Relaxed structures: In2SnGeTe4

In In2SnGeTe4, every Te atom was replaced by S or Se. Each began in the structure of In2SnGeTe4, and the atoms and the lattice relaxed within its symmetry.

In2SnGeTe4 (P2/m), relaxed in SOGGA (VASP):
{"group": "P2/m", "cell": {"a": 7.373, "b": 4.327, "c": 7.499, "beta": 109.24}, "sites": [["Ge", "1g", 0.5, 0, 0.5], ["In", "1a", 0, 0, 0], ["In", "1f", 0, 0.5, 0.5], ["Sn", "1e", 0.5, 0.5, 0], ["Te", "2m", 0.2527, 0, 0.7408], ["Te", "2n", 0.2597, 0.5, 0.2641]]}

In2SnGeS4 (P2/m), unstable to distortion according to a learned potential, relaxed in SOGGA (VASP):
{"group": "P2/m", "cell": {"a": 6.779, "b": 3.882, "c": 6.804, "beta": 108.8}, "sites": [["Ge", "1g", 0.5, 0, 0.5], ["In", "1a", 0, 0, 0], ["In", "1f", 0, 0.5, 0.5], ["S", "2m", 0.2492, 0, 0.7359], ["S", "2n", 0.26, 0.5, 0.2671], ["Sn", "1e", 0.5, 0.5, 0]]}

In2SnGeSe4 (P2/m), unstable to distortion according to a learned potential, relaxed in SOGGA (VASP):
{"group": "P2/m", "cell": {"a": 7.018, "b": 4.086, "c": 7.044, "beta": 109.33}, "sites": [["Ge", "1g", 0.5, 0, 0.5], ["In", "1a", 0, 0, 0], ["In", "1f", 0, 0.5, 0.5], ["Se", "2m", 0.2508, 0, 0.7385], ["Se", "2n", 0.2592, 0.5, 0.2656], ["Sn", "1e", 0.5, 0.5, 0]]}
